Co2OS (R-3m)

The starting structure is that of NiO (Fm-3m), with half of the O replaced by S and Ni replaced by Co in one ordered arrangement.

Method
VASP relaxed the cell in PBEsol, with PBE PAW potentials (O, S, Co), a 520 eV cutoff, Gaussian smearing of 0.1 eV. That geometry also served for r2SCAN (VASP).

Computing times, on virtual CPUs of a shared server
Method | k-points | One run
PBEsol (VASP) | 16×16×16 | 1.8 min on 4 CPUs
r2SCAN (VASP) | 16×16×16 | 7.7 min on 8 CPUs
One run is the wall time to compute the 4-atom cell from scratch, at fixed geometry with those k-points, plus any analysis of its bands, orbitals and charges, which differs between methods.

The density of states is a broadened average over interpolated bands, and can be 20% or more from the value at the Fermi level itself. The formation energy's elemental references include the S8 molecule. The spins were started parallel.

Structure
The crystal is trigonal, R-3m (No. 166, hexagonal axes), with a = 2.892 Å, c = 16.698 Å. Its sites are O 3b (0, 0, 1/2); S 3a (0, 0, 0); Co 6c (0, 0, 0.2427).

Properties
Formation energy (eV/atom): PBEsol gives −0.325
Spin moment per atom (μB): PBEsol gives 0.62, r2SCAN gives 0.80
Volume per atom (Å³): PBEsol gives 10.08
Density of states within 0.4 eV of E_F (states/eV per atom): PBEsol gives 1.13, r2SCAN gives 0.73

It has no band gap in PBEsol, and the states at the Fermi level are mainly Co d.

Stability
In PBEsol an antiparallel order lies 19 meV per Co atom lower.